Relaxed structures: TaS2

In TaS2, a fraction x of the Ta atoms was replaced by Nb. Every composition used one cell of 12 atoms with 4 of these sites, and the atoms and the lattice relaxed.

TaS2 (R3m), relaxed in optPBE-vdW (VASP):
{"group": "R3m", "cell": {"a": 3.352, "c": 18.818}, "sites": [["S", "3a", 0, 0, 0.5831], ["S", "3a", 0, 0, 0.7501], ["Ta", "3a", 0, 0, 0]]}

Ta3NbS8 (R3m), relaxed in rev-vdW-DF2 (Quantum ESPRESSO):
{"group": "R3m", "cell": {"a": 6.643, "c": 18.246}, "sites": [["Nb", "3a", 0, 0, 0.0001], ["S", "3a", 0, 0, 0.2493], ["S", "3a", 0, 0, 0.4174], ["S", "9b", 0.1668, 0.3336, 0.7532], ["S", "9b", 0.1669, 0.3338, 0.5803], ["Ta", "9b", 0.1706, 0.3411, 0.3332]]}

Ta3NbS8 (R3m), relaxed in optPBE-vdW (VASP):
{"group": "R3m", "cell": {"a": 6.714, "c": 18.781}, "sites": [["Nb", "3a", 0, 0, 0], ["S", "3a", 0, 0, 0.5852], ["S", "3a", 0, 0, 0.748], ["S", "9b", 0.001, 0.5005, 0.5823], ["S", "9b", 0.001, 0.5005, 0.7508], ["Ta", "9b", 0.0099, 0.5049, 0]]}

TaNbS4 (Pm), relaxed in r2SCAN+D3(BJ) (VASP):
{"group": "Pm", "cell": {"a": 5.773, "b": 3.322, "c": 6.372, "beta": 107.56}, "sites": [["Nb", "1a", 0.0079, 0, 0], ["S", "1a", 0.5835, 0, 0.7484], ["S", "1a", 0.7511, 0, 0.2512], ["S", "1b", 0.0803, 0.5, 0.7406], ["S", "1b", 0.2527, 0.5, 0.2587], ["Ta", "1b", 0.4909, 0.5, 0.0003]]}

TaNbS4 (Pm), relaxed in rev-vdW-DF2 (Quantum ESPRESSO):
{"group": "Pm", "cell": {"a": 5.764, "b": 3.318, "c": 6.367, "beta": 107.52}, "sites": [["Nb", "1a", 0.0053, 0, 0], ["S", "1a", 0.5814, 0, 0.7443], ["S", "1a", 0.7516, 0, 0.2553], ["S", "1b", 0.0803, 0.5, 0.7387], ["S", "1b", 0.2536, 0.5, 0.2604], ["Ta", "1b", 0.4942, 0.5, 0.0004]]}

TaNbS4 (Pm), relaxed in optPBE-vdW (VASP):
{"group": "Pm", "cell": {"a": 5.823, "b": 3.352, "c": 6.544, "beta": 107.24}, "sites": [["Nb", "1a", 0.0062, 0, 0], ["S", "1a", 0.5841, 0, 0.7515], ["S", "1a", 0.7496, 0, 0.2481], ["S", "1b", 0.0822, 0.5, 0.7456], ["S", "1b", 0.2513, 0.5, 0.2538], ["Ta", "1b", 0.4931, 0.5, 0.0002]]}

TaNb3S8 (R3m), relaxed in r2SCAN+D3(BJ) (VASP):
{"group": "R3m", "cell": {"a": 6.664, "c": 18.18}, "sites": [["Nb", "9b", 0.0125, 0.5063, 0.5], ["S", "3a", 0, 0, 0.7455], ["S", "3a", 0, 0, 0.9215], ["S", "9b", 0.0005, 0.5003, 0.9176], ["S", "9b", 0.0009, 0.5005, 0.7492], ["Ta", "3a", 0, 0, 0.4998]]}

TaNb3S8 (R3m), relaxed in rev-vdW-DF2 (Quantum ESPRESSO):
{"group": "R3m", "cell": {"a": 6.653, "c": 18.168}, "sites": [["Nb", "9b", 0.171, 0.342, 0.3334], ["S", "3a", 0, 0, 0.5782], ["S", "3a", 0, 0, 0.7548], ["S", "9b", 0.1667, 0.3334, 0.9144], ["S", "9b", 0.1669, 0.3337, 0.0854], ["Ta", "3a", 0, 0, 0.0002]]}

TaNb3S8 (R3m), relaxed in optPBE-vdW (VASP):
{"group": "R3m", "cell": {"a": 6.72, "c": 18.709}, "sites": [["Nb", "9b", 0.0099, 0.505, 0], ["S", "3a", 0, 0, 0.2474], ["S", "3a", 0, 0, 0.4195], ["S", "9b", 0.0004, 0.5002, 0.4165], ["S", "9b", 0.0006, 0.5003, 0.2504], ["Ta", "3a", 0, 0, 0.9999]]}

NbS2 (R3m), relaxed in rev-vdW-DF2 (Quantum ESPRESSO):
{"group": "R3m", "cell": {"a": 3.326, "c": 18.125}, "sites": [["Nb", "3a", 0, 0, 0.0001], ["S", "3a", 0, 0, 0.58], ["S", "3a", 0, 0, 0.7531]]}

NbS2 (R3m), relaxed in optPBE-vdW (VASP):
{"group": "R3m", "cell": {"a": 3.358, "c": 18.674}, "sites": [["Nb", "3a", 0, 0, 0.9999], ["S", "3a", 0, 0, 0.2494], ["S", "3a", 0, 0, 0.4175]]}
